Relaxed structures: GeSiC

One point defect at a time was put into GeSiC: C vacancy; Si-on-C antisite; Si-on-Ge antisite. The perfect cell has 24 atoms. Its lattice was held, and the atoms relaxed.

GeSiC (P-3m1), relaxed in r2SCAN (VASP):
{"group": "P-3m1", "cell": {"a": 3.42, "c": 8.752}, "sites": [["C", "2c", 0, 0, 0.0895], ["Ge", "2d", "1/3", "2/3", 0.1693], ["Si", "2d", "1/3", "2/3", 0.4424]]}

A neutral C vacancy in GeSiC (P-3m1), 24-atom cell, relaxed in r2SCAN (VASP) (doubtful: the result may have an error that comes from the set-up or the analysis):
{"group": "P3m1", "cell": {"a": 6.84, "c": 8.752}, "sites": [["C", "1a", 0, 0, 0.1086], ["C", "3d", 0.0008, 0.5004, 0.0885], ["C", "3d", 0.5009, 0.0019, 0.9133], ["Ge", "1b", "1/3", "2/3", 0.1648], ["Ge", "1c", "2/3", "1/3", 0.8325], ["Ge", "3d", 0.1742, 0.3484, 0.8286], ["Ge", "3d", 0.3284, 0.1642, 0.1672], ["Si", "1b", "1/3", "2/3", 0.4317], ["Si", "1c", "2/3", "1/3", 0.5628], ["Si", "3d", 0.1695, 0.3391, 0.5557], ["Si", "3d", 0.336, 0.168, 0.4427]]}

A neutral C vacancy in GeSiC (P-3m1), 24-atom cell, relaxed in PBEsol (VASP) (doubtful: the result may have an error that comes from the set-up or the analysis):
{"group": "P3m1", "cell": {"a": 6.764, "c": 8.811}, "sites": [["C", "1a", 0, 0, 0.1051], ["C", "3d", 0.0005, 0.5003, 0.087], ["C", "3d", 0.5012, 0.0024, 0.9139], ["Ge", "1b", "1/3", "2/3", 0.1628], ["Ge", "1c", "2/3", "1/3", 0.8343], ["Ge", "3d", 0.1696, 0.3393, 0.8313], ["Ge", "3d", 0.3294, 0.1647, 0.1659], ["Si", "1b", "1/3", "2/3", 0.4283], ["Si", "1c", "2/3", "1/3", 0.5664], ["Si", "3d", 0.1702, 0.3404, 0.5591], ["Si", "3d", 0.3359, 0.1679, 0.4399]]}

A neutral Si-on-C antisite in GeSiC (P-3m1), 24-atom cell, relaxed in r2SCAN (VASP) (doubtful: the result may have an error that comes from the set-up or the analysis):
{"group": "P3m1", "cell": {"a": 6.84, "c": 8.752}, "sites": [["C", "1b", "1/3", "2/3", 0.1221], ["C", "3d", 0.3347, 0.1673, 0.9089], ["C", "3d", 0.3351, 0.1676, 0.0874], ["Ge", "1a", 0, 0, 0.8323], ["Ge", "1c", "2/3", "1/3", 0.1631], ["Ge", "3d", 0.1641, 0.3282, 0.1751], ["Ge", "3d", 0.5141, 0.0282, 0.8221], ["Si", "1a", 0, 0, 0.5649], ["Si", "1b", "1/3", "2/3", 0.9105], ["Si", "1c", "2/3", "1/3", 0.4289], ["Si", "3d", 0.1644, 0.3288, 0.447], ["Si", "3d", 0.504, 0.008, 0.5523]]}

A neutral Si-on-C antisite in GeSiC (P-3m1), 24-atom cell, relaxed in PBEsol (VASP) (doubtful: the result may have an error that comes from the set-up or the analysis):
{"group": "P3m1", "cell": {"a": 6.764, "c": 8.811}, "sites": [["C", "1a", 0, 0, 0.1226], ["C", "3d", 0.0006, 0.5003, 0.9104], ["C", "3d", 0.0014, 0.5007, 0.0862], ["Ge", "1b", "1/3", "2/3", 0.1616], ["Ge", "1c", "2/3", "1/3", 0.8344], ["Ge", "3d", 0.1815, 0.363, 0.8226], ["Ge", "3d", 0.3393, 0.1696, 0.1736], ["Si", "1a", 0, 0, 0.9117], ["Si", "1b", "1/3", "2/3", 0.4259], ["Si", "1c", "2/3", "1/3", 0.569], ["Si", "3d", 0.1706, 0.3413, 0.5555], ["Si", "3d", 0.339, 0.1695, 0.4434]]}

A neutral Si-on-Ge antisite in GeSiC (P-3m1), 24-atom cell, relaxed in r2SCAN (VASP):
{"group": "P3m1", "cell": {"a": 6.84, "c": 8.752}, "sites": [["C", "1b", "1/3", "2/3", 0.0905], ["C", "1b", "1/3", "2/3", 0.9112], ["C", "3d", 0.3233, 0.1616, 0.9086], ["C", "3d", 0.3315, 0.1658, 0.0884], ["Ge", "1c", "2/3", "1/3", 0.1672], ["Ge", "3d", 0.002, 0.501, 0.8292], ["Ge", "3d", 0.1661, 0.3322, 0.1698], ["Si", "1a", 0, 0, 0.5674], ["Si", "1a", 0, 0, 0.8365], ["Si", "1c", "2/3", "1/3", 0.4417], ["Si", "3d", 0.0012, 0.5006, 0.5559], ["Si", "3d", 0.1644, 0.3287, 0.4433]]}

A neutral Si-on-Ge antisite in GeSiC (P-3m1), 24-atom cell, relaxed in PBEsol (VASP):
{"group": "P3m1", "cell": {"a": 6.764, "c": 8.811}, "sites": [["C", "1b", "1/3", "2/3", 0.0892], ["C", "1b", "1/3", "2/3", 0.9125], ["C", "3d", 0.324, 0.162, 0.91], ["C", "3d", 0.3318, 0.1659, 0.0872], ["Ge", "1c", "2/3", "1/3", 0.1663], ["Ge", "3d", 0.0019, 0.5009, 0.8305], ["Ge", "3d", 0.1662, 0.3323, 0.1683], ["Si", "1a", 0, 0, 0.5713], ["Si", "1a", 0, 0, 0.8383], ["Si", "1c", "2/3", "1/3", 0.4386], ["Si", "3d", 0.0018, 0.5009, 0.5591], ["Si", "3d", 0.1638, 0.3275, 0.4396]]}
